Relaxed structures: ZrSnS3Se

In ZrSnS3Se, one Sn atom in 4 was replaced by In, Sb or Bi. All runs used one cell of 24 atoms, in which the atoms and the lattice relaxed.

ZrSnS3Se (P3m1), relaxed in PBE+D3(BJ) (VASP):
{"group": "P3m1", "cell": {"a": 3.68, "c": 11.778}, "sites": [["S", "1b", "1/3", "2/3", 0.2491], ["S", "1c", "2/3", "1/3", 0.0024], ["S", "1c", "2/3", "1/3", 0.4993], ["Se", "1a", 0, 0, 0.7426], ["Sn", "1a", 0, 0, 0.3739], ["Zr", "1b", "1/3", "2/3", 0.8827]]}

In substituting for Sn in ZrSnS3Se (P3m1), 1 in 4, spin-polarized, relaxed in PBE+D3(BJ) (VASP):
{"group": "P3m1", "cell": {"a": 7.371, "c": 11.554}, "sites": [["In", "1a", 0, 0, 0.3737], ["S", "1b", "1/3", "2/3", 0.0033], ["S", "1b", "1/3", "2/3", 0.5035], ["S", "1c", "2/3", "1/3", 0.2463], ["S", "3d", 0.17, 0.3399, 0.2474], ["S", "3d", 0.3329, 0.1664, 0.004], ["S", "3d", 0.3394, 0.1697, 0.502], ["Se", "1a", 0, 0, 0.7391], ["Se", "3d", 0.5003, 0.0006, 0.7396], ["Sn", "3d", 0, 0.5, 0.3743], ["Zr", "1c", "2/3", "1/3", 0.8835], ["Zr", "3d", 0.1668, 0.3335, 0.8829]]}

Sb substituting for Sn in ZrSnS3Se (P3m1), 1 in 4, spin-polarized, relaxed in PBE+D3(BJ) (VASP):
{"group": "P3m1", "cell": {"a": 7.372, "c": 11.783}, "sites": [["S", "1b", "1/3", "2/3", 0.0014], ["S", "1b", "1/3", "2/3", 0.4992], ["S", "1c", "2/3", "1/3", 0.2497], ["S", "3d", 0.1703, 0.3407, 0.2475], ["S", "3d", 0.333, 0.1665, 0.002], ["S", "3d", 0.3411, 0.1705, 0.5012], ["Sb", "1a", 0, 0, 0.3742], ["Se", "1a", 0, 0, 0.7423], ["Se", "3d", 0.5002, 0.0004, 0.7427], ["Sn", "3d", 0.5, 0, 0.3742], ["Zr", "1c", "2/3", "1/3", 0.883], ["Zr", "3d", 0.1667, 0.3334, 0.8823]]}

Bi substituting for Sn in ZrSnS3Se (P3m1), 1 in 4, relaxed in PBE+D3(BJ) (VASP):
{"group": "P3m1", "cell": {"a": 7.412, "c": 11.777}, "sites": [["Bi", "1a", 0, 0, 0.375], ["S", "1b", "1/3", "2/3", 0.4997], ["S", "1b", "1/3", "2/3", 0.9997], ["S", "1c", "2/3", "1/3", 0.2493], ["S", "3d", 0.175, 0.3501, 0.2458], ["S", "3d", 0.3324, 0.1662, 0.0012], ["S", "3d", 0.3514, 0.1757, 0.5034], ["Se", "1a", 0, 0, 0.7422], ["Se", "3d", 0.5004, 0.0007, 0.7434], ["Sn", "3d", 0, 0.5, 0.3742], ["Zr", "1c", "2/3", "1/3", 0.8834], ["Zr", "3d", 0.1667, 0.3334, 0.8821]]}
